Crystal record: Cs4Mg2Cd2AsP3 (Fmm2)

Cs4Mg2Cd2AsP3 was built from Cs2MgCdP2 (P-4m2) by replacing 25% of the P by As in an ordered pattern.

How was it computed?
Structure relaxed by HSE06 in our DFT code. Also run on that structure: SCAN (VASP) and the hybrid DSH (VASP). Relaxed separately: r2SCAN (our DFT code).

Computing times, on virtual CPUs of a shared Intel Xeon server
Method | k-points | One run
HSE06 (our DFT code) | 4×4×4 | 3.2 min on 4 CPUs
r2SCAN (our DFT code) | 4×4×4 | 2.2 min on 2 CPUs
SCAN (VASP) | 4×4×4 | not given
DSH (VASP) | 2×2×2 | not given
One run is the wall time to compute the 12-atom cell from scratch, at fixed geometry with those k-points, plus any analysis of its bands, orbitals and charges, which differs between methods. One run of DSH (VASP) leaves out the run for its permittivity.

The formation energy's elemental references include orthorhombic P. DSH is the doubly screened hybrid on PBE, with full exact exchange at short range, a share 1/ε∞ at long range, and a range that follows from the valence electrons' density. By the cell's electronic permittivity in r2SCAN, 1/ε∞ is 14.9%.

Where are the atoms?
data_Cs4Mg2Cd2AsP3
_symmetry_space_group_name_H-M 'Fmm2'
_symmetry_Int_Tables_number 42
_cell_length_a 9.098
_cell_length_b 9.1
_cell_length_c 17.667
_cell_angle_alpha 90
_cell_angle_beta 90
_cell_angle_gamma 90
loop_
_atom_site_label
_atom_site_fract_x
_atom_site_fract_y
_atom_site_fract_z
Mg1 0 0.253 0.2491
As1 0 0 0.3363
P1 0 0 0.8316
P2 0.25 0.25 0.1671
Cd1 0.2521 0 0.2491
Cs1 0 0 0.5774
Cs2 0 0 0.0782
Cs3 0.25 0.25 0.4231

What does the calculation predict?
Band gap (eV): HSE06 gives 1.46, r2SCAN gives 1.16, SCAN gives 1.10, DSH gives 1.83
Formation energy (eV/atom): HSE06 gives −0.575, r2SCAN gives −0.652
Volume per atom (Å³): HSE06 gives 30.47, r2SCAN gives 30.07
Harmonic-mean electron mass (m_e): r2SCAN gives 0.271

In HSE06 the gap is nearly direct in this ordered cell.